Ni3Cd3Se4 (Pm)

Ni3Cd3Se4 was derived from Ni3Cd3Te4 (Pm; itself made from Ni3Te2 by substitution) by replacing Te by Se.

The DFT code relaxed the cell in PBEsol, with the DFT code's soft PAW datasets, plane waves to 420 eV, Gaussian smearing of 0.1 eV. A copy was also relaxed with the machine-learned potential PET-OMat-S.

Computing times, on virtual CPUs of a shared Intel Xeon (Granite Rapids) server
Method | k-points | One run
PBEsol | 5×8×4 | 2.2 min on 2 CPUs
r2SCAN | 5×8×4 | 5 min on 1 CPU
PET-OMat-S | n/a | under 1 s on 1 CPU
One run is the wall time to compute the 10-atom cell from scratch, at fixed geometry with those k-points, plus any analysis of its bands, orbitals and charges, which differs between methods.

A machine-learned potential finds that this structure, once disturbed, distorts and gains at least 29 meV per atom. The density of states is a broadened average over interpolated bands, and can be 20% or more from the value at the Fermi level itself. The properties listed below are for a state with no moment on Ni.

Property | Method and value
Formation energy (eV/atom) | PBEsol gives −0.210, PET-OMat-S gives −0.207
Volume per atom (Å³) | PBEsol gives 19.35, PET-OMat-S gives 21.87
Density of states at E_F (states/eV per atom) | PBEsol gives 0.49

It has no band gap in PBEsol, and the states at the Fermi level are mainly Ni d and Se p.

At 0 K, PET-OMat-S finds it unstable against strain.

The crystal is monoclinic, Pm (No. 6), with a = 6.204 Å, b = 3.837 Å, c = 8.235 Å, β = 99.2°. Its sites are Ni 1b (0.947, 1/2, 0.430), 1a (0.983, 0, 0.643), 1b (0.121, 1/2, 0.834); Cd 1b (0.347, 1/2, 0.606), 1a (0.628, 0, 0.374), 1a (0.955, 0, 0.023); Se 1b (0.731, 1/2, 0.154), 1a (0.328, 0, 0.894), 1b (0.782, 1/2, 0.672), 1a (0.179, 0, 0.370).